Relaxed structures from a DFT study of Cr on Si's site in Si2ON2 (Cmc21)

They can include metastable forms and reference structures, such as a clean host or a free molecule. Learned potentials proposed many of the starting structures, and made any amorphous part.

A periodic cell (CrN32O16Si31, charge +2), relaxed in r2SCAN:
80
Lattice="8.8846 -5.5009 0 -8.8846 -5.5009 0 0 -5.5009 -9.712" pbc="T T T"
O -0.038 -15.391 -9.5
O -4.438 -12.577 -9.456
O 4.439 -12.645 -9.456
O -0.002 -9.831 -9.456
N -2.509 -14.42 -8.95
N -1.929 -11.685 -8.952
N 1.926 -11.688 -8.956
N 6.904 -11.685 -8.962
N -2.492 -8.945 -8.957
N 2.491 -8.94 -8.958
N 2.508 -14.427 -8.932
N -6.874 -11.658 -8.946
Si -1.567 -11.833 -7.276
Si 1.562 -11.826 -7.272
Si -2.839 -9.086 -7.282
Si 2.872 -9.088 -7.278
Si 6.012 -9.071 -7.269
Si -1.597 -6.323 -7.289
Si -5.98 -9.077 -7.211
Si 1.568 -6.324 -7.225
O -4.422 -9.433 -7.061
O -0.001 -6.651 -7.137
O 0.004 -12.181 -7.032
O 4.439 -9.411 -7.046
N -2.507 -13.064 -6.526
N 2.514 -13.057 -6.528
N -6.947 -10.307 -6.521
N -1.92 -10.319 -6.525
N 1.932 -10.314 -6.528
N 6.946 -10.316 -6.534
N -2.497 -7.571 -6.532
N 2.507 -7.565 -6.533
Si -1.574 -10.169 -4.851
Si 1.556 -10.162 -4.86
Si -5.992 -7.409 -4.851
Si -2.861 -7.416 -4.858
Si 2.879 -7.402 -4.856
Si 6.015 -7.421 -4.854
Si -1.577 -4.669 -4.857
Si 1.555 -4.655 -4.839
O -0.002 -9.84 -4.575
O -4.432 -7.076 -4.602
O 4.443 -7.091 -4.59
O -0.008 -4.324 -4.608
N -1.94 -11.684 -4.103
N 1.944 -11.675 -4.098
N -6.386 -8.92 -4.105
N -2.51 -8.931 -4.108
N 2.496 -8.924 -4.109
N 6.375 -8.936 -4.105
N -1.929 -6.183 -4.107
N 1.934 -6.175 -4.11
Si 2.936 -9.025 -2.47
Si -7.344 -6.401 -2.463
Si -2.886 -9.062 -2.442
Si -1.573 -6.333 -2.434
Si 1.546 -6.327 -2.443
Si 7.282 -6.324 -2.435
Si -2.844 -3.591 -2.433
Si 2.871 -3.603 -2.442
O -4.451 -9.401 -2.164
O 4.457 -9.423 -2.159
O -0.006 -6.683 -2.172
O -0.017 -12.103 -2.141
N -1.975 -10.315 -1.684
N 2.011 -10.343 -1.669
N -6.4 -7.582 -1.675
N -2.512 -7.562 -1.676
N 2.488 -7.572 -1.679
N 6.382 -7.576 -1.677
N -1.927 -4.824 -1.674
N 1.936 -4.827 -1.678
Si -2.853 -7.405 -0.002
Si 2.873 -7.364 -0.025
Cr -7.283 -4.672 -0.017
Si -1.567 -4.679 -0.001
Si 1.549 -4.674 -0.01
Si 7.2 -4.686 -0.016
Si -2.863 -1.953 -0.007
Si 2.924 -1.985 -0.03

A periodic cell (CrN32O16Si31, atomic moments summing to 1.8 μB), relaxed in r2SCAN:
80
Lattice="8.8846 -5.5009 0 -8.8846 -5.5009 0 0 -5.5009 -9.712" pbc="T T T"
Si -1.572 -10.183 -9.71
Si 7.208 -10.155 -9.705
Cr -7.378 -10.103 -9.707
O -4.47 -12.546 -9.495
O 4.479 -12.528 -9.504
O 0.001 -9.857 -9.459
O -0.151 -15.17 -9.412
N -2.626 -14.438 -8.958
N -1.95 -11.694 -8.958
N 1.948 -11.69 -8.959
N 6.954 -11.683 -8.954
N -2.5 -8.937 -8.955
N 2.515 -8.95 -8.962
N 2.635 -14.395 -8.93
N -6.97 -11.738 -8.947
Si -1.564 -11.841 -7.287
Si 1.576 -11.846 -7.286
Si -5.963 -9.085 -7.257
Si -2.842 -9.082 -7.274
Si 2.854 -9.086 -7.279
Si 5.976 -9.075 -7.27
Si -1.571 -6.317 -7.279
Si 1.571 -6.331 -7.274
O 0.005 -12.191 -7.052
O -4.402 -9.423 -6.974
O 4.416 -9.41 -6.981
O -0.004 -6.632 -7.009
N -2.505 -13.067 -6.529
N 2.517 -13.073 -6.527
N -6.921 -10.321 -6.533
N -1.905 -10.322 -6.533
N 1.923 -10.329 -6.536
N 6.925 -10.31 -6.532
N -2.488 -7.566 -6.529
N 2.489 -7.577 -6.526
Si -1.557 -10.174 -4.855
Si 1.578 -10.181 -4.857
Si -6.006 -7.433 -4.856
Si -2.863 -7.422 -4.857
Si 2.877 -7.426 -4.861
Si 6.019 -7.419 -4.854
Si -1.572 -4.671 -4.862
Si 1.576 -4.682 -4.862
O 0.01 -9.847 -4.589
O -4.435 -7.105 -4.602
O 4.447 -7.091 -4.61
O 0.004 -4.354 -4.628
N -1.94 -11.681 -4.101
N 1.939 -11.703 -4.122
N -6.386 -8.944 -4.108
N -2.489 -8.933 -4.106
N 2.518 -8.94 -4.118
N 6.4 -8.928 -4.102
N -1.943 -6.179 -4.101
N 1.946 -6.191 -4.103
Si -2.88 -9.078 -2.44
Si 2.897 -9.079 -2.447
Si -7.308 -6.352 -2.448
Si -1.572 -6.338 -2.429
Si 1.571 -6.345 -2.431
Si 7.314 -6.325 -2.428
Si -2.846 -3.58 -2.43
Si 2.862 -3.597 -2.436
O 0.001 -12.139 -2.184
O -4.449 -9.41 -2.197
O 4.467 -9.392 -2.186
O -0.001 -6.675 -2.188
N 1.986 -10.345 -1.75
N -1.978 -10.327 -1.672
N -6.403 -7.596 -1.684
N -2.507 -7.574 -1.674
N 2.502 -7.582 -1.672
N 6.415 -7.579 -1.672
N -1.934 -4.827 -1.672
N 1.941 -4.836 -1.675
Si -2.906 -7.411 -0.005
Si 2.914 -7.392 -0.009
Si 1.574 -4.682 -0.001
Si -2.847 -1.923 -0.004
Si 2.856 -1.933 -0.016

A periodic cell (CrN32O16Si31, charge -2, atomic moments summing to 3.3 μB), relaxed in r2SCAN:
80
Lattice="8.8846 -5.5009 0 -8.8846 -5.5009 0 0 -5.5009 -9.712" pbc="T T T"
Si -2.989 -12.874 -9.696
Si -1.563 -10.155 -9.689
Si -2.847 -7.372 -9.701
O 4.483 -12.46 -9.575
Si 7.248 -10.07 -9.584
O -4.546 -12.473 -9.505
O 0.025 -9.881 -9.455
N 1.939 -11.743 -8.989
N 2.587 -9.031 -8.996
N -6.167 -8.921 -8.97
N 6.104 -8.909 -8.953
N 1.715 -6.424 -8.978
O -0.298 -15.011 -8.932
N -1.996 -11.661 -8.943
N 6.933 -11.647 -8.912
N -2.481 -8.896 -8.937
Si 1.583 -11.892 -7.317
Si -1.567 -11.818 -7.283
Si -5.961 -9.115 -7.349
Si -2.851 -9.057 -7.258
Si 2.838 -9.105 -7.299
Si 5.936 -9.04 -7.252
Si 1.526 -6.356 -7.334
Si -1.581 -6.276 -7.249
O -0.004 -12.171 -7.061
O -4.391 -9.421 -6.94
O 4.393 -9.378 -6.903
O -0.038 -6.586 -6.887
N 2.506 -13.12 -6.55
N -6.88 -10.368 -6.568
N 1.931 -10.369 -6.567
N -2.505 -13.034 -6.512
N -1.893 -10.293 -6.52
N 6.866 -10.282 -6.499
N 2.446 -7.606 -6.549
N -2.494 -7.544 -6.505
Si 1.617 -10.227 -4.877
Si -6.009 -7.494 -4.896
Si 2.874 -7.46 -4.9
Si 1.602 -4.726 -4.913
Si -1.564 -4.64 -4.856
Si -1.53 -10.142 -4.843
Si -2.859 -7.403 -4.835
Si 6.028 -7.375 -4.835
O 0.026 -4.373 -4.663
O 0.048 -9.857 -4.607
O -4.441 -7.143 -4.601
O 4.444 -7.084 -4.636
N 1.928 -11.774 -4.192
N 2.575 -8.98 -4.168
N -1.966 -11.619 -4.064
N -6.353 -9.006 -4.131
N -2.425 -8.89 -4.066
N 6.466 -8.867 -4.08
N 1.936 -6.233 -4.13
N -1.973 -6.134 -4.075
Si 2.926 -9.122 -2.473
Si -7.257 -6.365 -2.489
Si 1.587 -6.384 -2.452
Si 2.89 -3.635 -2.453
Si -2.835 -9.064 -2.395
Si -1.577 -6.31 -2.408
Si 7.369 -6.277 -2.393
Si -2.798 -3.522 -2.413
O 0.036 -12.19 -2.284
O -4.406 -9.449 -2.22
O 4.524 -9.33 -2.215
O -0.006 -6.675 -2.207
N 2.08 -10.403 -1.879
N -6.39 -7.647 -1.715
N 2.517 -7.608 -1.713
N 1.958 -4.873 -1.697
N -1.905 -4.789 -1.655
N -1.875 -10.267 -1.607
N -2.534 -7.53 -1.648
N 6.467 -7.532 -1.644
Cr 1.262 -10.162 -0.106
Si 2.927 -7.473 -0.02
Si 1.605 -4.731 -0.015
Si 2.781 -1.949 -0.018

A periodic cell (CrN32O16Si31, charge -4, atomic moments summing to 3.1 μB), relaxed in r2SCAN:
80
Lattice="8.8846 -5.5009 0 -8.8846 -5.5009 0 0 -5.5009 -9.712" pbc="T T T"
Si 2.878 -12.97 -9.685
Si 1.584 -10.181 -9.709
Si 2.848 -7.406 -9.696
Cr 0.972 -15.611 -9.628
O -4.416 -12.668 -9.561
O 4.452 -12.513 -9.542
O -0.012 -9.864 -9.514
N -2.474 -14.477 -8.99
N -1.949 -11.697 -8.998
N 1.937 -11.686 -8.964
N 6.982 -11.685 -9.027
N 2.53 -8.977 -8.981
N -2.516 -8.927 -9.004
N 2.58 -14.393 -8.908
N 1.971 -6.284 -8.923
O 0.058 -5.057 -7.883
Si -1.268 -6.166 -7.397
Si 1.395 -6.21 -7.352
Si -1.576 -11.831 -7.323
Si 1.592 -11.84 -7.291
Si -5.974 -9.091 -7.304
Si 6.012 -9.118 -7.336
Si -2.832 -8.993 -7.307
Si 2.846 -9.025 -7.29
O -0.001 -12.145 -7.063
O 4.427 -9.383 -7.069
O -4.381 -9.342 -6.981
O 0.026 -7.007 -6.723
N -2.504 -13.078 -6.577
N -1.923 -10.303 -6.591
N -2.457 -7.489 -6.612
N 2.502 -7.537 -6.552
N 2.491 -13.071 -6.51
N 1.948 -10.317 -6.541
N 6.838 -10.342 -6.488
N -6.765 -10.352 -6.444
Si -2.846 -7.4 -4.965
Si -1.574 -10.17 -4.913
Si 1.588 -10.166 -4.859
Si -6.017 -7.415 -4.86
Si 2.85 -7.413 -4.911
Si 6 -7.438 -4.909
Si -1.585 -4.683 -4.881
Si 1.608 -4.679 -4.863
O 0.005 -4.378 -4.655
O -0.003 -9.875 -4.641
O -4.428 -7.109 -4.642
O 4.44 -7.107 -4.63
N -1.967 -11.689 -4.184
N -2.499 -8.921 -4.172
N 1.952 -11.683 -4.124
N -6.421 -8.906 -4.083
N 2.492 -8.907 -4.124
N 6.387 -8.931 -4.116
N -1.956 -6.185 -4.108
N 1.971 -6.175 -4.078
Si -2.881 -9.093 -2.497
Si -1.576 -6.337 -2.451
Si 7.274 -6.346 -2.496
Si -2.917 -3.582 -2.45
Si 2.786 -9.099 -2.416
Si -7.354 -6.28 -2.425
Si 1.601 -6.326 -2.42
Si 2.833 -3.531 -2.422
O -0.045 -12.245 -2.339
O 4.399 -9.419 -2.23
O -4.468 -9.337 -2.246
O 0.006 -6.6 -2.202
N -2.057 -10.376 -1.778
N 1.793 -10.27 -1.801
N -2.46 -7.604 -1.71
N 2.51 -7.554 -1.673
N 6.361 -7.586 -1.714
N -6.425 -7.546 -1.675
N -1.982 -4.831 -1.698
N 1.949 -4.808 -1.673
Si -1.353 -10.153 -0.125
Si -2.847 -7.488 -0.029
Si -1.598 -4.672 -0.027
Si -2.863 -1.872 -0.02

A periodic cell (CrN32O16Si31, charge -3, atomic moments summing to 2.7 μB), relaxed in r2SCAN:
80
Lattice="8.8846 -5.5009 0 -8.8846 -5.5009 0 0 -5.5009 -9.712" pbc="T T T"
Cr 1.08 -15.641 -9.654
Si 2.873 -12.95 -9.704
Si 7.593 -10.185 -9.67
O -4.448 -12.647 -9.494
O 4.439 -12.522 -9.536
O -0.016 -9.853 -9.5
N -2.425 -14.435 -8.972
N -1.967 -11.676 -8.98
N 1.925 -11.684 -8.974
N 6.957 -11.718 -9.018
N 2.519 -8.975 -8.986
N -2.533 -8.928 -8.998
N 2.539 -14.379 -8.922
N 1.845 -6.318 -8.941
O -0.251 -4.773 -8.144
Si -1.303 -6.117 -7.406
Si -1.588 -11.803 -7.308
Si 1.577 -11.836 -7.298
Si -5.988 -9.068 -7.31
Si 2.882 -9.071 -7.31
Si 6.044 -9.082 -7.316
Si -2.828 -8.978 -7.299
Si 1.558 -6.329 -7.29
O -0.011 -12.118 -7.061
O 4.457 -9.381 -7.106
O -4.396 -9.311 -7
O 0.069 -6.799 -6.771
N -1.937 -10.286 -6.566
N -2.401 -7.489 -6.588
N -2.499 -13.051 -6.549
N 2.468 -13.072 -6.517
N -6.827 -10.352 -6.506
N 1.971 -10.324 -6.545
N 6.83 -10.329 -6.465
N 2.549 -7.574 -6.54
Si -1.566 -10.153 -4.889
Si 1.599 -10.178 -4.866
Si -6.001 -7.424 -4.87
Si -2.823 -7.392 -4.941
Si 2.882 -7.428 -4.875
Si 6.025 -7.415 -4.877
Si -1.582 -4.673 -4.863
Si 1.599 -4.681 -4.88
O 0.017 -9.861 -4.654
O -4.417 -7.107 -4.669
O 0.012 -4.362 -4.658
O 4.455 -7.095 -4.608
N -1.952 -11.664 -4.146
N 1.962 -11.693 -4.129
N -6.392 -8.928 -4.105
N -2.475 -8.905 -4.137
N 2.513 -8.927 -4.123
N 6.405 -8.915 -4.103
N -1.946 -6.169 -4.091
N 1.962 -6.185 -4.101
Si -2.848 -9.092 -2.45
Si 7.295 -6.311 -2.453
Si 2.823 -9.104 -2.419
Si -7.339 -6.302 -2.439
Si -1.583 -6.328 -2.434
Si 1.587 -6.331 -2.434
Si -2.891 -3.565 -2.442
Si 2.862 -3.555 -2.436
O -0.025 -12.239 -2.309
O -4.445 -9.365 -2.229
O 4.425 -9.408 -2.213
O 0.001 -6.622 -2.191
N 1.858 -10.301 -1.781
N -1.978 -10.337 -1.713
N -6.406 -7.561 -1.686
N -2.492 -7.571 -1.69
N 2.495 -7.565 -1.683
N 6.365 -7.566 -1.709
N -1.963 -4.814 -1.69
N 1.945 -4.813 -1.688
Si -2.864 -7.464 -0.012
Si -1.603 -4.661 -0.017
Si 1.568 -4.68 -0.012
Si -2.878 -1.887 -0.027
Si 2.83 -1.917 0

A periodic cell (CrN32O16Si31, charge -3, atomic moments summing to 3.7 μB), relaxed in r2SCAN:
80
Lattice="8.8846 -5.5009 0 -8.8846 -5.5009 0 0 -5.5009 -9.712" pbc="T T T"
Si 2.831 -7.41 -9.709
O 4.413 -12.526 -9.553
Si 7.433 -10.163 -9.618
O -4.454 -12.584 -9.521
O 0.001 -9.845 -9.5
N -2.55 -14.424 -8.972
N -1.952 -11.675 -8.972
N 1.91 -11.708 -8.979
N 6.878 -11.711 -8.998
N 2.55 -8.991 -8.987
N -2.526 -8.929 -8.984
N 2.588 -14.421 -8.94
N 1.891 -6.307 -8.937
O 8.516 -10.152 -8.288
Si -1.366 -6.132 -7.399
Si 1.578 -11.859 -7.302
Si -1.576 -11.805 -7.299
Si -5.969 -9.088 -7.332
Si 2.87 -9.086 -7.303
Si 6.008 -9.064 -7.29
Si -2.819 -8.988 -7.284
Si 1.604 -6.337 -7.313
O -0.009 -12.145 -7.045
O 4.438 -9.386 -7.031
O -4.379 -9.318 -6.966
O 0.067 -6.708 -6.851
N -1.913 -10.284 -6.552
N 1.959 -10.343 -6.551
N -2.386 -7.492 -6.573
N 2.482 -13.092 -6.531
N -2.506 -13.038 -6.537
N -6.827 -10.354 -6.517
N 6.835 -10.312 -6.466
N 2.526 -7.594 -6.529
Si -1.545 -10.151 -4.875
Si 1.615 -10.2 -4.863
Si -5.991 -7.45 -4.883
Si -2.812 -7.389 -4.925
Si 2.884 -7.442 -4.873
Si 6.027 -7.398 -4.859
Si -1.572 -4.659 -4.86
Si 1.609 -4.694 -4.889
O -4.407 -7.122 -4.669
O 0.022 -4.358 -4.663
O 0.035 -9.867 -4.638
O 4.455 -7.083 -4.608
N 1.963 -11.726 -4.147
N -1.955 -11.647 -4.113
N -6.367 -8.953 -4.109
N -2.443 -8.896 -4.119
N 2.544 -8.949 -4.14
N 6.419 -8.9 -4.096
N -1.945 -6.154 -4.086
N 1.956 -6.2 -4.109
Si -2.826 -9.076 -2.438
Si 2.829 -9.119 -2.43
Si -7.319 -6.324 -2.45
Si -1.572 -6.314 -2.428
Si 1.596 -6.34 -2.438
Si 7.319 -6.313 -2.425
Si -2.885 -3.56 -2.436
Si 2.884 -3.572 -2.436
O -0.012 -12.262 -2.302
O -4.415 -9.386 -2.227
O 4.436 -9.408 -2.211
O 0.006 -6.607 -2.195
N 1.857 -10.315 -1.837
N -1.927 -10.313 -1.67
N -6.391 -7.583 -1.69
N -2.484 -7.558 -1.681
N 2.5 -7.578 -1.701
N 6.367 -7.558 -1.696
N -1.953 -4.804 -1.68
N 1.968 -4.828 -1.687
Cr 0.999 -10.075 -0.013
Si 2.849 -7.483 -0.001
Si -2.889 -7.429 -0.011
Si -1.585 -4.656 -0.008
Si 1.587 -4.693 -0.012
Si -2.915 -1.905 -0.023

A periodic cell (CrN32O16Si31, charge -1, atomic moments summing to 2.6 μB), relaxed in r2SCAN:
80
Lattice="8.8846 -5.5009 0 -8.8846 -5.5009 0 0 -5.5009 -9.712" pbc="T T T"
Si -2.955 -12.873 -9.703
Si -1.553 -10.162 -9.697
Si -2.855 -7.402 -9.703
Si 7.202 -10.096 -9.618
O -4.512 -12.476 -9.513
O 4.462 -12.549 -9.528
O 0.029 -9.869 -9.461
O -0.251 -15.105 -9.099
N 2.619 -14.431 -8.953
N 1.946 -11.726 -8.982
N 2.561 -8.988 -8.987
N 1.815 -6.316 -8.975
N -1.97 -11.668 -8.946
N 6.905 -11.655 -8.925
N -2.468 -8.91 -8.94
N 6.147 -8.905 -8.949
Si 1.581 -11.877 -7.31
Si -1.565 -11.822 -7.28
Si -5.978 -9.114 -7.314
Si -2.848 -9.065 -7.266
Si 2.843 -9.096 -7.294
Si -1.592 -6.291 -7.262
Si 1.537 -6.347 -7.313
Si 5.947 -9.045 -7.25
O 0 -12.18 -7.056
O -4.403 -9.423 -6.991
O -0.035 -6.615 -6.961
O 4.399 -9.388 -6.921
N -6.903 -10.357 -6.551
N 1.927 -10.355 -6.564
N 2.515 -13.106 -6.549
N -2.506 -13.04 -6.514
N -1.903 -10.301 -6.518
N 6.892 -10.287 -6.513
N -2.502 -7.55 -6.51
N 2.458 -7.595 -6.545
Si 1.601 -10.212 -4.879
Si -6.009 -7.477 -4.886
Si 2.878 -7.451 -4.889
Si 1.592 -4.718 -4.889
Si -1.565 -4.648 -4.857
Si -1.538 -10.148 -4.843
Si -2.865 -7.406 -4.839
Si 6.029 -7.384 -4.836
O 0.037 -9.845 -4.602
O -4.444 -7.127 -4.596
O 4.447 -7.084 -4.626
O 0.02 -4.37 -4.644
N 1.915 -11.759 -4.179
N 2.563 -8.974 -4.159
N -1.945 -11.638 -4.067
N -6.36 -8.991 -4.127
N -2.447 -8.902 -4.078
N 6.449 -8.883 -4.087
N 1.939 -6.227 -4.119
N -1.965 -6.146 -4.084
Si 2.928 -9.118 -2.475
Si -7.26 -6.366 -2.485
Si 2.885 -3.629 -2.451
Si -2.85 -9.061 -2.409
Si 1.579 -6.378 -2.445
Si -1.575 -6.315 -2.415
Si 7.352 -6.283 -2.393
Si -2.805 -3.536 -2.418
O 0.035 -12.128 -2.193
O -4.418 -9.438 -2.21
O 4.515 -9.34 -2.205
O -0.006 -6.674 -2.199
N 2.088 -10.403 -1.836
N -6.394 -7.639 -1.708
N 2.496 -7.619 -1.7
N -2.524 -7.539 -1.656
N 6.449 -7.54 -1.65
N 1.963 -4.87 -1.692
N -1.908 -4.796 -1.661
N -1.912 -10.277 -1.622
Cr 1.38 -10.134 -0.068
Si 2.898 -7.464 -0.021
Si 1.603 -4.713 -0.014
Si 2.822 -1.933 -0.026

A periodic cell (CrN32O16Si31, charge +1, atomic moments summing to 0.9 μB), relaxed in r2SCAN:
80
Lattice="8.8846 -5.5009 0 -8.8846 -5.5009 0 0 -5.5009 -9.712" pbc="T T T"
Cr -7.322 -10.134 -9.708
O -0.087 -15.249 -9.495
O -4.433 -12.572 -9.475
O 4.47 -12.565 -9.483
O 0.001 -9.841 -9.461
N -2.553 -14.435 -8.954
N -6.9 -11.692 -8.951
N -1.929 -11.692 -8.957
N 1.947 -11.685 -8.956
N 6.941 -11.688 -8.962
N -2.498 -8.942 -8.957
N 2.502 -8.934 -8.958
N 2.58 -14.398 -8.929
Si -1.565 -11.839 -7.282
Si 1.57 -11.832 -7.28
Si -2.849 -9.087 -7.28
Si 2.864 -9.083 -7.278
Si 5.999 -9.078 -7.272
Si -1.585 -6.327 -7.286
Si 1.562 -6.329 -7.255
Si -5.983 -9.074 -7.231
O -0.005 -6.653 -7.075
O 0.006 -12.181 -7.038
O -4.423 -9.427 -7.021
O 4.43 -9.409 -7.018
N -2.505 -13.07 -6.529
N 2.512 -13.061 -6.521
N -6.945 -10.313 -6.529
N -1.923 -10.324 -6.53
N 1.929 -10.318 -6.53
N 6.936 -10.32 -6.533
N -2.498 -7.571 -6.531
N 2.497 -7.566 -6.53
Si -1.572 -10.177 -4.854
Si 1.563 -10.171 -4.857
Si -2.864 -7.423 -4.857
Si 2.874 -7.413 -4.857
Si 6.013 -7.426 -4.856
Si -1.578 -4.674 -4.859
Si -6.001 -7.418 -4.849
Si 1.561 -4.666 -4.849
O -0.002 -9.849 -4.585
O -4.435 -7.09 -4.599
O 4.441 -7.095 -4.603
O -0.006 -4.337 -4.614
N -1.943 -11.689 -4.104
N 1.942 -11.685 -4.103
N -6.388 -8.93 -4.104
N -2.505 -8.938 -4.108
N 2.496 -8.929 -4.107
N 6.377 -8.94 -4.104
N -1.935 -6.186 -4.105
N 1.94 -6.179 -4.104
Si 2.903 -9.047 -2.452
Si -7.333 -6.38 -2.451
Si -2.881 -9.075 -2.441
Si -1.57 -6.338 -2.432
Si 1.562 -6.329 -2.434
Si 7.293 -6.334 -2.434
Si -2.858 -3.593 -2.431
Si 2.869 -3.594 -2.436
O -0.013 -12.135 -2.164
O -4.449 -9.402 -2.178
O 4.447 -9.421 -2.171
O 0.001 -6.671 -2.179
N -1.98 -10.33 -1.68
N 1.966 -10.339 -1.701
N -6.392 -7.581 -1.677
N -2.497 -7.576 -1.675
N 2.498 -7.571 -1.672
N 6.392 -7.585 -1.677
N -1.938 -4.83 -1.673
N 1.942 -4.826 -1.673
Si -2.861 -7.415 -0.005
Si 2.908 -7.375 -0.015
Si -1.569 -4.681 0
Si 1.564 -4.673 -0.003
Si 7.215 -4.676 -0.009
Si 2.91 -1.953 -0.021
Si -2.851 -1.937 -0.006

A periodic cell (CrN64O32Si63, charge +2), relaxed in r2SCAN:
160
Lattice="-8.8846 0 9.712 8.8846 0 9.712 -8.8846 11.0019 0" pbc="T T T"
N -6.4 7.568 0.756
Si -2.881 1.924 2.441
Si -1.578 4.67 2.43
Si -6.017 7.409 2.436
Si -7.316 10.17 2.492
O -8.885 9.853 2.579
O -4.447 7.099 2.666
N -1.939 0.681 3.177
N 1.938 0.686 3.195
N -2.506 3.431 3.186
N -6.954 6.183 3.182
N -6.382 8.932 3.186
Si -6.019 3.591 4.839
Si -1.578 0.825 4.856
Si 1.562 0.833 4.887
Si -2.873 3.579 4.859
Si -7.323 6.331 4.856
Si -1.577 6.326 4.855
Si -11.752 9.075 4.859
Si -6.005 9.076 4.873
O -0.007 1.159 5.098
O -4.45 3.893 5.114
O -8.89 6.659 5.107
O -4.44 9.413 5.104
N -6.388 2.067 5.605
N -2.506 2.063 5.61
N 2.499 2.073 5.612
N -6.953 4.815 5.606
N -1.947 4.816 5.611
N -6.384 7.564 5.608
N -2.509 7.563 5.608
N -10.822 10.315 5.607
N -6.947 10.315 5.608
Si -5.947 1.978 7.24
Si -2.84 1.914 7.286
Si 2.859 1.918 7.29
Si -7.34 4.682 7.27
Si -1.574 4.673 7.282
Si 1.561 4.665 7.286
Si -11.75 7.419 7.284
Si -6.016 7.415 7.284
Si -2.879 7.41 7.278
Si -10.45 10.164 7.28
Si -7.316 10.164 7.287
Si -1.606 10.172 7.281
O 4.43 1.592 7.529
O -8.896 4.327 7.538
O -0.006 4.34 7.534
O -4.448 7.083 7.533
O -8.884 9.829 7.528
O -4.426 1.58 7.552
N -6.876 0.654 8.042
N -1.928 0.672 8.038
N 1.935 0.674 8.036
N -6.398 3.427 8.034
N -2.501 3.428 8.037
N 2.492 3.43 8.037
N -10.829 6.179 8.039
N -6.949 6.173 8.04
N -1.946 6.179 8.038
N 1.935 6.18 8.039
N -11.386 8.931 8.038
N -6.388 8.924 8.036
N -2.506 8.923 8.036
Cr -7.28 0.825 9.697
Si -1.555 0.819 9.711
Si 1.575 0.823 9.712
Si 7.197 0.81 9.701
Si -11.771 3.594 9.707
Si -6.001 3.642 9.685
Si -2.843 3.563 9.712
Si 2.863 3.575 9.71
Si -10.467 6.323 9.713
Si -7.33 6.335 9.71
Si -1.581 6.325 9.71
Si 1.552 6.313 9.709
Si -14.843 9.009 9.677
Si -11.729 9.076 9.712
Si -6.025 9.07 9.71
Si -2.893 9.054 9.706
O -8.927 1.117 9.936
O 0.008 1.155 9.965
O -4.437 3.851 9.965
O 4.431 3.914 9.959
O -8.895 6.649 9.964
O -0.009 6.661 9.96
O -13.318 9.42 9.955
O -4.454 9.396 9.957
N -6.375 2.074 10.49
N -2.485 2.057 10.465
N 2.505 2.063 10.464
N 6.367 2.077 10.471
N -10.831 4.814 10.468
N -6.953 4.809 10.468
N -1.948 4.816 10.468
N 1.932 4.815 10.466
N -11.394 7.564 10.465
N -6.39 7.558 10.465
N -2.509 7.56 10.467
N -15.765 10.333 10.474
N -10.817 10.315 10.469
N -6.946 10.312 10.463
N -1.977 10.313 10.461
Si -2.842 1.916 12.138
Si 2.869 1.918 12.136
Si -1.578 4.671 12.143
Si 1.559 4.669 12.138
Si -11.754 7.419 12.141
Si -6.016 7.418 12.137
Si -2.874 7.415 12.142
Si -10.45 10.164 12.143
Si -7.315 10.167 12.134
Si -1.597 10.173 12.133
Si -5.984 1.92 12.218
Si -7.322 4.676 12.151
O -4.427 1.563 12.354
O 4.438 1.587 12.396
O -8.887 4.329 12.381
O -0.008 4.339 12.388
O -4.446 7.093 12.389
O -8.882 9.836 12.398
N -1.93 0.676 12.898
N 1.939 0.677 12.893
N -6.38 3.434 12.899
N -2.51 3.428 12.89
N 2.496 3.432 12.887
N -10.827 6.18 12.893
N -6.949 6.181 12.894
N -1.945 6.18 12.896
N -11.388 8.931 12.893
N -6.382 8.931 12.89
N -2.495 8.928 12.896
Si -1.572 0.826 14.572
Si 1.563 0.827 14.555
Si -6.015 3.59 14.585
Si -2.872 3.58 14.565
Si -7.324 6.328 14.566
Si -1.576 6.326 14.569
Si -11.755 9.072 14.565
Si -5.999 9.07 14.553
O 0.002 1.149 14.84
O -4.444 3.906 14.815
O -8.89 6.658 14.817
O -4.439 9.411 14.819
N -2.506 2.065 15.316
N -6.951 4.821 15.325
N -1.942 4.814 15.321
N -6.387 7.569 15.317
N -2.506 7.565 15.322
N -10.824 10.313 15.321
N -6.944 10.314 15.321
Si -2.894 1.935 16.981
Si -1.583 4.669 16.995
Si -6.008 7.388 16.978
Si -7.342 10.091 16.955
O -4.442 7.1 17.252
O -8.899 9.898 17.278
N -1.975 0.683 17.743
N -2.514 3.432 17.748
N -6.395 8.915 17.744
